Tetragonal Zr8NiPtAlGa from first principles

This crystal was built from Zr4NiGa (P4/mcc) by replacing 50% of the Ni by Cu in an ordered pattern, then replacing Cu by Pt, then making a 1 + 1 superlattice of Ga and Al (001) planes.

Our DFT code relaxed the cell in r2SCAN, with our DFT code's soft PAW datasets, plane waves to 500 eV, Gaussian smearing of 0.1 eV. A copy was also relaxed with the hybrid HSE06 (our DFT code) and PBEsol (our DFT code).

Computing times, on virtual CPUs of a shared Intel Xeon server
Method | k-points | One run
r2SCAN (our DFT code) | 6×5×5 | 2.6 min on 1 CPU
r2SCAN (VASP) | 6×5×5 | not given
PBEsol (our DFT code) | 6×5×5 | 89 s on 1 CPU
r2SCAN (our DFT code, second run) | 6×5×5 | 1.7 min on 1 CPU
HSE03 (our DFT code) | 6×5×5 | 1.9 min on 8 CPUs
HSE06 (our DFT code) | 6×5×5 | 4.1 min on 8 CPUs
One run is the wall time to compute the 12-atom cell from scratch, at fixed geometry with those k-points, plus any analysis of its bands, orbitals and charges, which differs between methods.

The properties listed below are for a state with no moment on Ni. HSE06 tends to make a metal's bands too wide and its moments too large, so a GGA is often nearer to measurement. The density of states is a broadened average over interpolated bands, and can be 20% or more from the value at the Fermi level itself. The k-mesh alone can make changes of about 3% in the density of states, so its trend here is hardly resolved.

data_Zr8NiPtAlGa
_symmetry_space_group_name_H-M 'P422'
_symmetry_Int_Tables_number 89
_cell_length_a 6.707
_cell_length_b 6.707
_cell_length_c 5.344
_cell_angle_alpha 90
_cell_angle_beta 90
_cell_angle_gamma 90
loop_
_atom_site_label
_atom_site_fract_x
_atom_site_fract_y
_atom_site_fract_z
Pt1 0 0 0
Ni1 0 0 0.5
Al1 0.5 0.5 0
Ga1 0.5 0.5 0.5
Zr1 0.3365 0.1525 0.2569

Formation energy (eV/atom): r2SCAN gives −0.504, HSE06 gives −0.489, PBEsol gives −0.481
Volume per atom (Å³): r2SCAN gives 20.03, HSE06 gives 19.96, PBEsol gives 19.41
Density of states within 0.4 eV of E_F (states/eV per atom): r2SCAN gives 1.17, HSE06 gives 0.93, PBEsol gives 1.24

It has no band gap in r2SCAN, and the states at the Fermi level are mainly Zr d. It has none in HSE03 or HSE06 either.

At 0 K, the machine-learned potential SevenNet-l3i5 finds no imaginary vibration in a supercell of 24 atoms.